Orthorhombic Cs2PbCdBr6 from first principles

This crystal was modelled from Cs2PbZnBr6 (Pmm2; itself made from CsInBr3 by substitution) by replacing Zn by Cd.

The geometry is from LDA (our DFT code, 420 eV cutoff) under symmetry constraints. Single-point runs followed with the hybrid HSE06@PBE (GPAW). Values from the machine-learned potential SevenNet-l3i5 follow a separate relaxation.

Computing times, on virtual CPUs of a shared Intel Xeon (Granite Rapids) server
Method | k-points | One run
LDA (our DFT code) | 5×3×5 | 3.4 min on 1 CPU
r2SCAN+rVV10 (our DFT code) | 5×3×5 | 2.1 min on 2 CPUs
HSE06@PBE (GPAW) | 3×2×3 | not given
SevenNet-l3i5 | n/a | 1.1 s on 1 CPU
One run is the wall time to compute the 10-atom cell from scratch, at fixed geometry with those k-points, plus any analysis of its bands, orbitals and charges, which differs between methods.

A machine-learned potential finds that this structure, once disturbed, distorts and gains at least 13 meV per atom. Spin-orbit coupling is left out of the properties listed below, though the crystal holds Pb. The formation energy's elemental references include the Br2 molecule.

{"space_group": "Pmm2 (No. 25)", "abc_angstrom": [5.613, 11.011, 5.643], "angles": [90, 90, 90], "sites": [["Cd", "1a", 0, 0, 0.4805], ["Br", "1c", 0.5, 0, 0.4937], ["Br", "1a", 0, 0, 0.9953], ["Br", "2g", 0, 0.2361, 0.513], ["Br", "1d", 0.5, 0.5, 0.4331], ["Br", "1b", 0, 0.5, 0.9801], ["Cs", "2h", 0.5, 0.2319, 0.9935], ["Pb", "1b", 0, 0.5, 0.481]]}

Property | LDA | HSE06@PBE | SevenNet-l3i5
Band gap (eV) | 0.50 | 1.13 | n/a
Formation energy (eV/atom) | −1.504 | n/a | −1.361
Volume per atom (Å³) | 34.88 | n/a | 39.89
Harmonic-mean electron mass (m_e) | 0.311 | n/a | n/a

In LDA the gap is indirect; the valence edge is mainly Br p and Pb s.

At 0 K, LDA finds a vibration that is very soft or unstable. r2SCAN+rVV10 in our DFT code relaxes the crystal into a higher symmetry, or very nearly so.